Relaxed structures: ZnO

In ZnO, one Zn atom in 15 (site 4 of 5) was replaced by Al or Cd. All runs used one cell of 30 atoms, in which the atoms and the lattice relaxed.

Al substituting for Zn (site 4 of 5) in ZnO (P3m1), 1 in 15, relaxed in r2SCAN:
{"group": "P31m", "cell": {"a": 5.582, "c": 13.11}, "sites": [["Al", "1a", 0, 0, 0.4014], ["O", "1a", 0, 0, 0.5373], ["O", "1a", 0, 0, 0.9529], ["O", "2b", "1/3", "2/3", 0.5493], ["O", "2b", "1/3", "2/3", 0.9508], ["O", "3c", 0, 0.3311, 0.7493], ["O", "3c", 0, 0.3358, 0.1535], ["O", "3c", 0, 0.6959, 0.356], ["Zn", "1a", 0, 0, 0.8028], ["Zn", "2b", "1/3", "2/3", 0.4006], ["Zn", "2b", "1/3", "2/3", 0.8002], ["Zn", "3c", 0, 0.3339, 0.601], ["Zn", "3c", 0, 0.3346, 0.0003], ["Zn", "3c", 0, 0.6687, 0.1987]]}

Al substituting for Zn (site 4 of 5) in ZnO (P3m1), 1 in 15, relaxed in PBEsol:
{"group": "P31m", "cell": {"a": 5.575, "c": 13.102}, "sites": [["Al", "1a", 0, 0, 0.5987], ["O", "1a", 0, 0, 0.0471], ["O", "1a", 0, 0, 0.4621], ["O", "2b", "1/3", "2/3", 0.0493], ["O", "2b", "1/3", "2/3", 0.4506], ["O", "3c", 0, 0.3058, 0.6443], ["O", "3c", 0, 0.6641, 0.8466], ["O", "3c", 0, 0.6688, 0.2507], ["Zn", "1a", 0, 0, 0.1972], ["Zn", "2b", "1/3", "2/3", 0.1997], ["Zn", "2b", "1/3", "2/3", 0.5992], ["Zn", "3c", 0, 0.3313, 0.8013], ["Zn", "3c", 0, 0.6654, 0.9996], ["Zn", "3c", 0, 0.6661, 0.399]]}

Al substituting for Zn (site 4 of 5) in ZnO (P3m1), 1 in 15, relaxed in r2SCAN+D3(BJ)-ATM:
{"group": "P31m", "cell": {"a": 5.57, "c": 13.08}, "sites": [["Al", "1a", 0, 0, 0.5987], ["O", "1a", 0, 0, 0.047], ["O", "1a", 0, 0, 0.4626], ["O", "2b", "1/3", "2/3", 0.0492], ["O", "2b", "1/3", "2/3", 0.4508], ["O", "3c", 0, 0.3043, 0.6441], ["O", "3c", 0, 0.6642, 0.8465], ["O", "3c", 0, 0.6689, 0.2507], ["Zn", "1a", 0, 0, 0.1971], ["Zn", "2b", "1/3", "2/3", 0.1997], ["Zn", "2b", "1/3", "2/3", 0.5995], ["Zn", "3c", 0, 0.3314, 0.8012], ["Zn", "3c", 0, 0.6654, 0.9996], ["Zn", "3c", 0, 0.6662, 0.399]]}

Cd substituting for Zn (site 4 of 5) in ZnO (P3m1), 1 in 15, relaxed in r2SCAN:
{"group": "P31m", "cell": {"a": 5.627, "c": 13.194}, "sites": [["Cd", "1a", 0, 0, 0.4007], ["O", "1a", 0, 0, 0.5665], ["O", "1a", 0, 0, 0.9486], ["O", "2b", "1/3", "2/3", 0.5521], ["O", "2b", "1/3", "2/3", 0.9521], ["O", "3c", 0, 0.3291, 0.1485], ["O", "3c", 0, 0.3363, 0.7539], ["O", "3c", 0, 0.6385, 0.3453], ["Zn", "1a", 0, 0, 0.7987], ["Zn", "2b", "1/3", "2/3", 0.4012], ["Zn", "2b", "1/3", "2/3", 0.803], ["Zn", "3c", 0, 0.3312, 0.9987], ["Zn", "3c", 0, 0.3388, 0.6046], ["Zn", "3c", 0, 0.662, 0.1963]]}

Cd substituting for Zn (site 4 of 5) in ZnO (P3m1), 1 in 15, relaxed in PBEsol:
{"group": "P31m", "cell": {"a": 5.619, "c": 13.187}, "sites": [["Cd", "1a", 0, 0, 0.5991], ["O", "1a", 0, 0, 0.0513], ["O", "1a", 0, 0, 0.4338], ["O", "2b", "1/3", "2/3", 0.048], ["O", "2b", "1/3", "2/3", 0.448], ["O", "3c", 0, 0.3609, 0.6547], ["O", "3c", 0, 0.6638, 0.2462], ["O", "3c", 0, 0.6707, 0.8515], ["Zn", "1a", 0, 0, 0.2012], ["Zn", "2b", "1/3", "2/3", 0.1971], ["Zn", "2b", "1/3", "2/3", 0.5987], ["Zn", "3c", 0, 0.3377, 0.8036], ["Zn", "3c", 0, 0.6613, 0.3956], ["Zn", "3c", 0, 0.6687, 0.0012]]}

Cd substituting for Zn (site 4 of 5) in ZnO (P3m1), 1 in 15, relaxed in r2SCAN+D3(BJ)-ATM:
{"group": "P31m", "cell": {"a": 5.614, "c": 13.164}, "sites": [["Cd", "1a", 0, 0, 0.5993], ["O", "1a", 0, 0, 0.0514], ["O", "1a", 0, 0, 0.4335], ["O", "2b", "1/3", "2/3", 0.0479], ["O", "2b", "1/3", "2/3", 0.4479], ["O", "3c", 0, 0.3616, 0.6547], ["O", "3c", 0, 0.6636, 0.2461], ["O", "3c", 0, 0.671, 0.8515], ["Zn", "1a", 0, 0, 0.2014], ["Zn", "2b", "1/3", "2/3", 0.197], ["Zn", "2b", "1/3", "2/3", 0.5987], ["Zn", "3c", 0, 0.338, 0.8037], ["Zn", "3c", 0, 0.6612, 0.3955], ["Zn", "3c", 0, 0.6689, 0.0013]]}
